Relaxed structures: WMoSTe3

One point defect at a time was put into WMoSTe3: S vacancy; W vacancy; S-on-W antisite. The perfect cell has 24 atoms. Its lattice was held, and the atoms relaxed.

A neutral S vacancy in WMoSTe3 (P3m1), 24-atom cell, relaxed in rev-vdW-DF2 (VASP):
{"group": "P3m1", "cell": {"a": 6.871, "c": 13.668}, "sites": [["Mo", "1a", 0, 0, 0.7431], ["Mo", "3d", 0.5001, 0.0002, 0.7426], ["S", "3d", 0.0015, 0.5008, 0.3727], ["Te", "1a", 0, 0, 0.1312], ["Te", "1b", "1/3", "2/3", 0.6068], ["Te", "1b", "1/3", "2/3", 0.8778], ["Te", "3d", 0.3327, 0.1663, 0.6068], ["Te", "3d", 0.3335, 0.1668, 0.8782], ["Te", "3d", 0.5019, 0.0039, 0.1311], ["W", "1b", "1/3", "2/3", 0.2681], ["W", "3d", 0.3274, 0.1637, 0.2682]]}

A neutral W vacancy in WMoSTe3 (P3m1), 24-atom cell, relaxed in rev-vdW-DF2 (VASP):
{"group": "P3m1", "cell": {"a": 6.871, "c": 13.668}, "sites": [["Mo", "1c", "2/3", "1/3", 0.7393], ["Mo", "3d", 0.1677, 0.3353, 0.7402], ["S", "1c", "2/3", "1/3", 0.3714], ["S", "3d", 0.156, 0.312, 0.3735], ["Te", "1a", 0, 0, 0.6059], ["Te", "1a", 0, 0, 0.8746], ["Te", "1c", "2/3", "1/3", 0.156], ["Te", "3d", 0.0003, 0.5001, 0.6038], ["Te", "3d", 0.1711, 0.3422, 0.1222], ["Te", "3d", 0.5008, 0.0016, 0.8759], ["W", "3d", 0.0488, 0.5244, 0.2795]]}

A neutral S-on-W antisite in WMoSTe3 (P3m1), 24-atom cell, relaxed in rev-vdW-DF2 (VASP):
{"group": "P3m1", "cell": {"a": 6.871, "c": 13.668}, "sites": [["Mo", "1c", "2/3", "1/3", 0.7422], ["Mo", "3d", 0.1669, 0.3338, 0.742], ["S", "1a", 0, 0, 0.3282], ["S", "1c", "2/3", "1/3", 0.3671], ["S", "3d", 0.1794, 0.3588, 0.3746], ["Te", "1a", 0, 0, 0.6066], ["Te", "1a", 0, 0, 0.877], ["Te", "1c", "2/3", "1/3", 0.1252], ["Te", "3d", 0.1678, 0.3356, 0.1217], ["Te", "3d", 0.5001, 0.0002, 0.8777], ["Te", "3d", 0.5002, 0.0004, 0.6065], ["W", "3d", 0.5003, 0.0005, 0.262]]}
